Crystal record: PbTiS4 (Cmmm)

This crystal was modelled from PbRuO4 (Cmmm; itself made from RuO2 by substitution) by replacing O by S, then replacing Ru by Ti.

How was it computed?
The geometry is from PBEsol (VASP, 450 eV cutoff) under symmetry constraints. Values from the machine-learned potential MACE-MPA-0 follow a separate relaxation.

Computing times, on virtual CPUs of a shared server
Method | k-points | One run
PBEsol (VASP) | 6×6×9 | 2 min on 1 CPU
MACE-MPA-0 | n/a | under 1 s on 1 CPU
One run is the wall time to compute the 6-atom cell from scratch, at fixed geometry with those k-points, plus any analysis of its bands, orbitals and charges, which differs between methods.

A machine-learned potential finds that this structure, once disturbed, distorts and gains at least 236 meV per atom. The density of states is a broadened average over interpolated bands, and can be 20% or more from the value at the Fermi level itself. The formation energy's elemental references include the S8 molecule.

What does the calculation predict?
Method | Formation energy (eV/atom) | Volume per atom (Å³) | Density of states at E_F (states/eV per atom)
PBEsol | −0.520 | 22.45 | 0.40
MACE-MPA-0 | −0.492 | 23.32 | n/a

It has no band gap in PBEsol, and the states at the Fermi level are mainly S p.

What is known of its stability?
At 0 K, MACE-MPA-0 finds it unstable, with imaginary vibration at the zone centre (down to 63i cm⁻¹).

Where are the atoms?
The crystal is orthorhombic (Cmmm). Its primitive cell in extended XYZ format, in Å:
6
Lattice="4.2465 -4.1877 0 4.2465 4.1877 0 0 0 3.788" pbc="T T T"
S 6.99 0 1.894
S 1.502 0 1.894
S 4.246 1.803 0
S 4.246 -1.803 0
Ti 0 0 0
Pb 4.246 0 1.894